Zn2Zr3O8 (C2/m)

Zn2Zr3O8 was modelled from Ca2Zr3O8 (C2/m) by replacing Ca by Zn.

The geometry is from r2SCAN (VASP, 520 eV cutoff) under symmetry constraints. Single-point runs followed with the hybrid HSE06 (VASP). Values from PBEsol (VASP) follow a separate relaxation.

Computing times, on virtual CPUs of a shared AMD EPYC server
Method | k-points | One run
r2SCAN (VASP) | 5×5×5 | 4.4 min on 8 CPUs
PBEsol (VASP) | 5×5×5 | 3.8 min on 2 CPUs
HSE06 (VASP) | 3×3×3 | 11 min on 16 CPUs
One run is the wall time to compute the 13-atom cell from scratch, at fixed geometry with those k-points, plus any analysis of its bands, orbitals and charges, which differs between methods.

The cell's proportions changed by 31% as it relaxed. A machine-learned potential finds that this structure, once disturbed, distorts and gains at least 49 meV per atom.

The crystal is monoclinic (C2/m). Its primitive cell in POSCAR format:
Zn2Zr3O8
1.0
4.8586 -3.1404 0.4066
4.8586 3.1404 0.4066
-1.3397 0 5.3478
O Zn Zr
8 2 3
Direct
0.1027 0.1027 0.3583
0.8973 0.8973 0.6417
0.3953 0.3953 0.6412
0.6047 0.6047 0.3588
0.8931 0.3547 0.8589
0.1069 0.6453 0.1411
0.6453 0.1069 0.1411
0.3547 0.8931 0.8589
0.305 0.305 0.9379
0.695 0.695 0.0621
0 0 0
0.7429 0.2571 0.5
0.2571 0.7429 0.5

Zr has 6 O at 2.06 to 2.15 Å; Zn has 5 O at 1.98 to 2.27 Å.

At 0 K, the machine-learned potential SevenNet-l3i5 finds no imaginary vibration at the zone centre.

Property | r2SCAN | HSE06 | PBEsol
Band gap (eV) | 3.87 | 4.98 | 3.32
Formation energy (eV/atom) | −2.944 | n/a | −2.736
Volume per atom (Å³) | 12.82 | n/a | 12.67
Harmonic-mean electron mass (m_e) | 0.752 | n/a | 0.678
Harmonic-mean hole mass (m_e) | 1.50 | n/a | 1.45

In r2SCAN the gap is indirect; the valence edge is mainly O p.